Computed properties of CaCu2Pt3 (Cmmm)

This crystal was derived from CaCu5 (P6/mmm) by replacing 60% of the Cu by Pt in an ordered pattern.

We optimised the atoms and lattice with plane-wave r2SCAN in VASP, keeping the symmetry. We then ran MS2 (GPAW) on the result. For comparison we relaxed it with PBEsol (VASP) and the machine-learned potential PET-OMAD-S.

Computing times, on virtual CPUs of a shared server
Method | k-points | One run
r2SCAN (VASP) | 9×9×9 | not given
r2SCAN (GPAW) | 9×9×9 | 4.3 min on 8 CPUs
PBEsol (VASP) | 9×9×9 | not given
MS2 (GPAW) | 9×9×9 | 3.6 min on 8 CPUs
PET-OMAD-S | n/a | under 1 s on 1 CPU
One run is the wall time to compute the 6-atom cell from scratch, at fixed geometry with those k-points, plus any analysis of its bands, orbitals and charges, which differs between methods.

The density of states is a broadened average over interpolated bands, and can be 20% or more from the value at the Fermi level itself.

The crystal is orthorhombic (Cmmm). Its primitive cell in POSCAR format:
CaCu2Pt3
1.0
-2.7369 4.4981 0
-2.527 -4.3769 0
0 0 4.2986
Ca Pt Cu
1 3 2
Direct
0 0 0
0.3492 0.6746 0
0.6508 0.3254 0
0 0.5 0.5
0.5 0 0.5
0.5 0.5 0.5

At 0 K, PET-OMAD-S finds no imaginary vibration in a supercell of 48 atoms. Its r2SCAN energy of mixing from CaCu5 and CaPt5 in the P6/mmm structure is −107 meV/atom.

Formation energy (eV/atom): r2SCAN gives −0.506, PBEsol gives −0.423, PET-OMAD-S gives −0.437
Volume per atom (Å³): r2SCAN gives 16.73, PBEsol gives 16.39, PET-OMAD-S gives 16.35
Bulk modulus (GPa): PET-OMAD-S gives 145
Density of states within 0.4 eV of E_F (states/eV per atom): r2SCAN gives 0.56, PBEsol gives 0.61, MS2 gives 0.61

It has no band gap in r2SCAN, and the states at the Fermi level are mainly Pt d.